Relaxed structures: RuCo2CuAl4

In RuCo2CuAl4, one Co atom in 8 was replaced by Mn, Ni or Ir. All runs used one cell of 32 atoms, in which the atoms and the lattice relaxed.

RuCo2CuAl4 (C2/m), relaxed in r2SCAN:
{"group": "C2/m", "cell": {"a": 5.579, "b": 5.578, "c": 6.857, "beta": 113.99}, "sites": [["Al", "8j", 0.1163, 0.25, 0.7327], ["Co", "4i", 0.2445, 0, 0.489], ["Cu", "2b", 0, 0.5, 0], ["Ru", "2a", 0, 0, 0]]}

RuCo2CuAl4 (C2/m), relaxed in PBEsol:
{"group": "C2/m", "cell": {"a": 5.568, "b": 5.567, "c": 6.859, "beta": 113.94}, "sites": [["Al", "8j", 0.1163, 0.25, 0.7327], ["Co", "4i", 0.2445, 0, 0.4888], ["Cu", "2b", 0, 0.5, 0], ["Ru", "2a", 0, 0, 0]]}

RuCo2CuAl4 (started in C2/m), relaxed in r2SCAN+rVV10:
{"group": "Fmmm", "cell": {"a": 5.568, "b": 5.569, "c": 12.493}, "sites": [["Al", "16j", 0.25, 0.25, 0.1336], ["Co", "8i", 0, 0, 0.2446], ["Cu", "4b", 0, 0, 0.5], ["Ru", "4a", 0, 0, 0]]}

RuCo2CuAl4 (C2/m), relaxed in HSE06:
{"group": "C2/m", "cell": {"a": 5.571, "b": 5.571, "c": 6.839, "beta": 114.02}, "sites": [["Al", "8j", 0.1153, 0.25, 0.7306], ["Co", "4i", 0.2435, 0, 0.4871], ["Cu", "2b", 0, 0.5, 0], ["Ru", "2a", 0, 0, 0]]}

Mn substituting for Co in RuCo2CuAl4 (C2/m), 1 in 8, relaxed in r2SCAN:
32
Lattice="-1.9955 -1.9955 6.131 7.9823 -0.0006 0 -0.0006 7.9823 0" pbc="T T T"
Ru 0.003 0.003 0.006
Ru 3.987 3.987 0.01
Cu 5.984 5.984 0.057
Al 1.996 0.009 1.629
Al 5.985 0.02 1.643
Al 0.009 1.996 1.629
Al 3.982 1.995 1.635
Al 1.995 3.982 1.635
Al 5.988 3.97 1.648
Al 0.02 5.985 1.643
Al 3.97 5.988 1.648
Co 0.021 0.021 3.003
Co 3.969 0.021 3.005
Co 0.021 3.969 3.005
Co 3.97 3.97 3.022
Co 1.999 1.999 3.123
Co 5.983 1.999 3.13
Co 1.999 5.983 3.13
Mn 5.983 5.983 3.071
Al 1.993 0.006 4.495
Al 5.989 -0.012 4.479
Al 0.006 1.993 4.495
Al 3.985 1.995 4.505
Al 1.995 3.985 4.505
Al 5.987 4.003 4.49
Al -0.012 5.989 4.479
Al 4.003 5.987 4.49
Ru 1.991 -1.991 6.117
Cu 0.001 0.001 6.119
Cu 3.99 0 6.13
Ru -1.991 1.991 6.117
Cu 0 3.99 6.13

Mn substituting for Co in RuCo2CuAl4 (C2/m), 1 in 8, relaxed in PBEsol:
32
Lattice="-1.9899 -1.9899 6.1486 7.9604 -0.0009 0 -0.0009 7.9604 0" pbc="T T T"
Ru 0.006 0.006 0.003
Cu 5.968 1.991 0
Ru 3.974 3.974 0.008
Cu 1.991 5.968 0
Cu 5.967 5.967 0.064
Al 1.99 0.008 1.636
Al 5.969 0.018 1.644
Al 0.008 1.99 1.636
Al 3.972 1.989 1.642
Al 1.989 3.972 1.642
Al 5.971 3.961 1.649
Al 0.018 5.969 1.644
Al 3.961 5.971 1.649
Co 0.018 0.018 3.007
Co 3.962 0.017 3.013
Co 0.017 3.962 3.013
Co 3.963 3.963 3.021
Co 1.993 1.993 3.132
Co 5.966 1.994 3.14
Co 1.994 5.966 3.14
Mn 5.966 5.966 3.088
Al 1.987 0.006 4.505
Al 5.973 -0.008 4.493
Al 0.006 1.987 4.505
Al 3.974 1.993 4.518
Al 1.993 3.974 4.518
Al 5.967 3.987 4.508
Al -0.008 5.973 4.493
Al 3.987 5.967 4.508
Ru 1.984 -1.984 6.135
Cu 0.002 0.002 6.141
Ru -1.984 1.984 6.135

Mn substituting for Co in RuCo2CuAl4 (C2/m), 1 in 8, relaxed in r2SCAN+rVV10:
32
Lattice="-1.9918 -1.9918 6.1136 7.968 -0.0007 0.0001 -0.0007 7.968 0.0001" pbc="T T T"
Ru 0.003 0.003 0.007
Cu 5.975 1.992 0
Ru 3.98 3.98 0.01
Cu 1.992 5.975 0
Cu 5.973 5.973 0.055
Al 1.992 0.008 1.624
Al 5.975 0.02 1.637
Al 0.008 1.992 1.624
Al 3.976 1.991 1.63
Al 1.991 3.976 1.63
Al 5.977 3.963 1.642
Al 0.02 5.975 1.637
Al 3.963 5.977 1.642
Co 0.021 0.021 2.996
Co 3.962 0.021 2.998
Co 0.021 3.962 2.998
Co 3.963 3.963 3.014
Co 1.995 1.995 3.113
Co 5.973 1.995 3.121
Co 1.995 5.973 3.121
Mn 5.973 5.973 3.062
Al 1.989 0.006 4.483
Al 5.978 -0.012 4.467
Al 0.006 1.989 4.483
Al 3.978 1.991 4.493
Al 1.991 3.978 4.493
Al 5.977 3.996 4.478
Al -0.012 5.978 4.467
Al 3.996 5.977 4.478
Ru 1.988 -1.987 6.1
Cu 0.001 0.001 6.102
Ru -1.987 1.988 6.1

Mn substituting for Co in RuCo2CuAl4 (C2/m), 1 in 8, relaxed in HSE06:
32
Lattice="-1.9912 -1.9912 6.1237 7.9663 -0.0009 0.0002 -0.0009 7.9663 0.0002" pbc="T T T"
Ru -0.002 -0.002 0.011
Ru 3.983 3.983 0.02
Cu 5.973 5.973 0.035
Al 1.991 0.009 1.639
Al 0.009 1.991 1.639
Al 3.974 1.989 1.646
Al 1.989 3.974 1.646
Al 5.973 0.033 1.659
Al 5.978 3.95 1.665
Al 0.033 5.973 1.659
Al 3.95 5.978 1.665
Co 0.025 0.025 2.992
Co 3.956 0.026 2.989
Co 0.026 3.956 2.989
Co 3.956 3.956 3.025
Co 1.996 1.996 3.138
Co 5.97 1.995 3.143
Co 1.995 5.97 3.143
Mn 5.972 5.972 3.059
Al 1.99 0.003 4.48
Al 5.977 -0.02 4.457
Al 0.003 1.99 4.48
Al 3.98 1.976 4.489
Al 1.976 3.98 4.489
Al 5.988 4.003 4.464
Al -0.02 5.977 4.457
Al 4.003 5.988 4.464
Cu 0.001 0.001 6.103
Cu 3.983 0 6.12
Ru 5.976 1.99 6.113
Cu 0 3.983 6.12
Ru 1.99 5.976 6.113

Ni substituting for Co in RuCo2CuAl4 (C2/m), 1 in 8, relaxed in r2SCAN:
32
Lattice="-1.9713 -1.9713 6.2912 7.8834 0.0002 -0.0005 0.0002 7.8834 -0.0005" pbc="T T T"
Ru 3.945 -0.003 0.008
Cu 1.973 1.973 0.013
Ru -0.003 3.945 0.008
Ru 7.881 7.881 0.004
Al 1.971 0 1.689
Al 5.913 0.022 1.666
Al 0 1.971 1.689
Al 3.941 1.972 1.688
Al 1.972 3.941 1.688
Al 5.911 3.92 1.665
Al 0.022 5.913 1.666
Al 3.92 5.911 1.665
Co -0.012 -0.012 3.067
Co 3.953 -0.012 3.068
Co -0.012 3.953 3.068
Co 3.953 3.953 3.084
Co 1.97 1.97 3.222
Co 5.912 1.97 3.222
Co 1.97 5.912 3.222
Ni 5.913 5.913 3.222
Al 1.965 -0.001 4.608
Al 5.918 0.008 4.627
Al -0.001 1.965 4.608
Al 3.942 1.961 4.601
Al 1.961 3.942 4.601
Al 5.923 3.933 4.62
Al 0.008 5.918 4.627
Al 3.933 5.923 4.62
Cu 3.94 0.001 6.281
Ru 1.974 1.974 6.29
Cu 0.001 3.94 6.281
Cu 3.94 3.94 6.254

Ni substituting for Co in RuCo2CuAl4 (C2/m), 1 in 8, relaxed in PBEsol:
32
Lattice="-1.9682 -1.9682 6.2938 7.8701 0.0002 -0.0008 0.0002 7.8701 -0.0008" pbc="T T T"
Ru -0.002 -0.002 0.005
Ru 3.937 -0.002 0.008
Cu 1.969 1.969 0.012
Ru -0.002 3.937 0.008
Al 1.968 0.001 1.689
Al 5.902 0.02 1.666
Al 0.001 1.968 1.689
Al 3.933 1.969 1.688
Al 1.969 3.933 1.688
Al 5.901 3.914 1.665
Al 0.02 5.902 1.666
Al 3.914 5.901 1.665
Co -0.012 -0.012 3.067
Co 3.947 -0.012 3.069
Co -0.012 3.947 3.069
Co 3.947 3.947 3.084
Co 1.966 1.966 3.224
Co 5.902 1.967 3.223
Co 1.967 5.902 3.223
Ni 5.903 5.903 3.223
Al 1.962 -0.001 4.609
Al 5.908 0.008 4.628
Al -0.001 1.962 4.609
Al 3.935 1.959 4.604
Al 1.959 3.935 4.604
Al 5.911 3.926 4.623
Al 0.008 5.908 4.628
Al 3.926 5.911 4.623
Cu 3.933 0.001 6.283
Ru 1.969 1.969 6.291
Cu 0.001 3.933 6.283
Cu 3.933 3.933 6.261

Ni substituting for Co in RuCo2CuAl4 (C2/m), 1 in 8, relaxed in r2SCAN+rVV10:
32
Lattice="-1.9677 -1.9677 6.2737 7.8692 0.0003 -0.0005 0.0003 7.8692 -0.0005" pbc="T T T"
Ru 3.938 -0.003 0.007
Cu 1.969 1.969 0.013
Ru -0.003 3.938 0.007
Ru 3.938 3.938 -0.001
Ru 7.867 7.867 0.004
Al 1.967 0.001 1.683
Al 5.902 0.021 1.661
Al 0.001 1.967 1.683
Al 3.933 1.968 1.682
Al 1.968 3.933 1.682
Al 5.901 3.914 1.661
Al 0.021 5.902 1.661
Al 3.914 5.901 1.661
Co -0.011 -0.011 3.06
Co 3.946 -0.011 3.061
Co -0.011 3.946 3.061
Co 3.946 3.946 3.077
Co 1.966 1.966 3.212
Co 5.902 1.967 3.212
Co 1.967 5.902 3.212
Ni 5.903 5.903 3.213
Al 1.962 -0.001 4.596
Al 5.907 0.008 4.615
Al -0.001 1.962 4.596
Al 3.935 1.958 4.589
Al 1.958 3.935 4.589
Al 5.912 3.926 4.608
Al 0.008 5.907 4.615
Al 3.926 5.912 4.608
Cu 3.933 3.933 6.236
Cu 3.933 0.001 6.264
Cu 0.001 3.933 6.264

Ni substituting for Co in RuCo2CuAl4 (C2/m), 1 in 8, relaxed in HSE06:
32
Lattice="-1.9655 -1.9655 6.2955 7.8609 0.0004 -0.0003 0.0004 7.8609 -0.0003" pbc="T T T"
Cu 1.967 1.967 0.019
Ru 7.857 3.935 0.01
Ru 3.935 7.857 0.01
Ru 7.857 7.857 0.005
Al 1.965 -0.002 1.701
Al 5.896 0.033 1.675
Al -0.002 1.965 1.701
Al 3.932 1.966 1.699
Al 1.966 3.932 1.699
Al 5.895 3.897 1.673
Al 0.033 5.896 1.675
Al 3.897 5.895 1.673
Co -0.012 -0.012 3.062
Co 3.943 -0.012 3.064
Co -0.012 3.943 3.064
Co 3.943 3.943 3.076
Co 1.965 1.965 3.229
Co 5.895 1.965 3.235
Co 1.965 5.895 3.235
Ni 5.896 5.896 3.23
Al 1.959 -0.002 4.601
Al 5.902 0.011 4.625
Al -0.002 1.959 4.601
Al 3.932 1.957 4.593
Al 1.957 3.932 4.593
Al 5.905 3.919 4.616
Al 0.011 5.902 4.625
Al 3.919 5.905 4.616
Cu 3.929 0.002 6.279
Ru 1.969 1.969 6.293
Cu 0.002 3.929 6.279
Cu 3.929 3.929 6.262

Ir substituting for Co in RuCo2CuAl4 (C2/m), 1 in 8, relaxed in r2SCAN:
32
Lattice="-1.9829 -1.9829 6.2813 7.9303 0.0017 0.0001 0.0017 7.9303 0.0001" pbc="T T T"
Ru 0.011 0.011 0.002
Ru 3.955 0.011 0.008
Cu 1.987 1.987 0.009
Ru 0.011 3.955 0.008
Cu 5.945 5.945 0.049
Al 5.949 0.054 1.647
Al 5.947 3.913 1.648
Al 0.054 5.949 1.647
Al 3.913 5.947 1.648
Al 1.982 0.003 1.684
Al 0.003 1.982 1.684
Al 3.963 1.985 1.684
Al 1.985 3.963 1.684
Co 0.01 0.01 3.068
Co 3.955 0.011 3.076
Co 0.011 3.955 3.076
Co 3.955 3.955 3.065
Co 1.984 1.984 3.207
Co 5.947 1.986 3.217
Co 1.986 5.947 3.217
Ir 5.948 5.948 3.181
Al 1.98 0.007 4.593
Al 5.952 0.042 4.629
Al 0.007 1.98 4.593
Al 3.959 1.994 4.606
Al 5.936 3.927 4.643
Al 1.994 3.959 4.606
Al 3.927 5.936 4.643
Al 0.042 5.952 4.629
Cu 3.961 0.005 6.248
Cu 0.005 3.961 6.248
Ru 1.973 1.973 6.276

Ir substituting for Co in RuCo2CuAl4 (C2/m), 1 in 8, relaxed in PBEsol:
32
Lattice="-1.9797 -1.9797 6.2821 7.9171 0.0014 -0.0001 0.0014 7.9171 -0.0001" pbc="T T T"
Ru 3.948 0.011 0.009
Cu 1.984 1.984 0.009
Ru 0.011 3.948 0.009
Cu 5.935 5.935 0.052
Al 5.939 0.054 1.646
Al 5.937 3.906 1.647
Al 0.054 5.939 1.646
Al 3.906 5.937 1.647
Al 1.979 0.004 1.685
Al 0.004 1.979 1.685
Al 3.955 1.981 1.685
Al 1.981 3.955 1.685
Co 0.008 0.008 3.066
Co 3.95 0.009 3.075
Co 0.009 3.95 3.075
Co 3.95 3.95 3.064
Co 1.981 1.981 3.209
Co 5.937 1.983 3.217
Co 1.983 5.937 3.217
Ir 5.937 5.937 3.182
Al 1.977 0.006 4.593
Al 5.941 0.043 4.63
Al 0.006 1.977 4.593
Al 3.952 1.99 4.607
Al 5.926 3.918 4.645
Al 1.99 3.952 4.607
Al 0.043 5.941 4.63
Al 3.918 5.926 4.645
Cu 3.954 0.005 6.249
Cu 0.005 3.954 6.249
Ru -1.968 -1.968 6.28
Ru 1.969 1.969 6.276

Ir substituting for Co in RuCo2CuAl4 (C2/m), 1 in 8, relaxed in r2SCAN+rVV10:
32
Lattice="-1.9795 -1.9795 6.2621 7.9169 0.0017 0.0002 0.0017 7.9169 0.0002" pbc="T T T"
Ru 0.011 0.011 0
Ru 3.949 0.011 0.008
Cu 1.983 1.983 0.01
Ru 0.011 3.949 0.008
Cu 5.935 5.935 0.052
Al 5.939 0.056 1.641
Al 5.937 3.905 1.642
Al 0.056 5.939 1.641
Al 3.905 5.937 1.642
Al 1.979 0.003 1.678
Al 0.003 1.979 1.678
Al 3.956 1.981 1.679
Al 1.981 3.956 1.679
Co 0.01 0.01 3.059
Co 3.948 0.011 3.068
Co 0.011 3.948 3.068
Co 3.949 3.949 3.057
Co 1.981 1.981 3.196
Co 5.937 1.982 3.206
Co 1.982 5.937 3.206
Ir 5.938 5.938 3.169
Al 1.976 0.007 4.58
Al 5.942 0.042 4.616
Al 0.007 1.976 4.58
Al 3.952 1.991 4.594
Al 5.925 3.92 4.63
Al 1.991 3.952 4.594
Al 0.042 5.942 4.616
Al 3.92 5.925 4.63
Cu 3.955 0.005 6.227
Cu 0.005 3.955 6.227
Ru 1.969 1.969 6.256

Ir substituting for Co in RuCo2CuAl4 (C2/m), 1 in 8, relaxed in HSE06:
32
Lattice="-1.9815 -1.9815 6.2641 7.9231 0.0013 -0.0005 0.0013 7.9231 -0.0005" pbc="T T T"
Ru 0.011 0.011 0
Ru 3.951 0.011 0.006
Cu 1.986 1.986 0.012
Ru 0.011 3.951 0.006
Cu 5.939 5.939 0.073
Al 1.98 0.003 1.689
Al 5.944 0.054 1.655
Al 0.003 1.98 1.689
Al 3.959 1.983 1.691
Al 5.941 3.908 1.655
Al 1.983 3.959 1.691
Al 0.054 5.944 1.655
Al 3.908 5.941 1.655
Co 0.011 0.011 3.047
Co 3.951 3.951 3.041
Co 3.95 0.012 3.057
Co 0.012 3.95 3.057
Co 1.982 1.982 3.206
Co 5.941 1.983 3.218
Co 1.983 5.941 3.218
Ir 5.942 5.942 3.182
Al 1.977 0.007 4.567
Al 5.947 0.045 4.605
Al 0.007 1.977 4.567
Al 3.954 1.996 4.58
Al 5.925 3.919 4.619
Al 1.996 3.954 4.58
Al 0.045 5.947 4.605
Al 3.919 5.925 4.619
Cu 3.956 0.005 6.224
Cu 0.005 3.956 6.224
Ru 1.97 1.97 6.254
